Computed properties of MgHg5Se4Te2 (P3m1)

This crystal was modelled from MgCd5Se4Te2 (P3m1; itself made from CdSe by substitution) by replacing Cd by Hg.

How was it computed?
Structure relaxed by r2SCAN in our DFT code. Also run on that structure: the hybrid SCAN0 (VASP). Relaxed separately: PBEsol (our DFT code).

Computing times, on virtual CPUs of a shared AMD EPYC server
Method | k-points | One run
r2SCAN (our DFT code) | 7×7×1 | 83 s on 1 CPU
r2SCAN (VASP) | 7×7×1 | not given
PBEsol (our DFT code) | 7×7×1 | 46 s on 1 CPU
MS2 (GPAW) | 7×7×1 | not given
mTASK (VASP) | 7×7×1 | not given
SCAN0 (VASP) | 4×4×1 | not given
One run is the wall time to compute the 12-atom cell from scratch, at fixed geometry with those k-points, plus any analysis of its bands, orbitals and charges, which differs between methods.

Spin-orbit coupling is left out of the properties listed below, though the crystal holds Hg and Te. SCAN0 is a global hybrid on the meta-GGA SCAN. SCAN0 typically makes a semiconductor's gap 0.7 eV too wide.

Where are the atoms?
The crystal is trigonal (P3m1). Its primitive cell in fractional coordinates:
a, b, c = 4.442, 4.442, 21.795 Å; α, β, γ = 90°, 90°, 120°
Mg 0.3333 0.6667 0.6534
Se 0.6667 0.3333 0.2999
Se 0.6667 0.3333 0.6246
Se 0.3333 0.6667 0.4617
Se 0.6667 0.3333 0.9569
Hg 0.6667 0.3333 0.1771
Hg 0.3333 0.6667 0.3378
Hg 0.6667 0.3333 0.5004
Hg 0.6667 0.3333 0.8344
Hg 0.3333 0.6667 0.9957
Te 0.3333 0.6667 0.1265
Te 0.3333 0.6667 0.7833

What does the calculation predict?
Band gap (eV): r2SCAN gives 0.00, SCAN0 gives 0.58, PBEsol gives 0.00
Formation energy (eV/atom): r2SCAN gives −0.397, PBEsol gives −0.318
Volume per atom (Å³): r2SCAN gives 31.04, PBEsol gives 30.32
Bulk modulus (GPa): PBEsol gives 46
Shear modulus (GPa): PBEsol gives 13
Debye temperature from elasticity (K): PBEsol gives 144

It has no band gap in r2SCAN. The hybrid HSE06 in our DFT code has no result, as its electronic state failed the program's own checks.

What is known of its stability?
At 0 K, r2SCAN finds no imaginary vibration at the zone centre.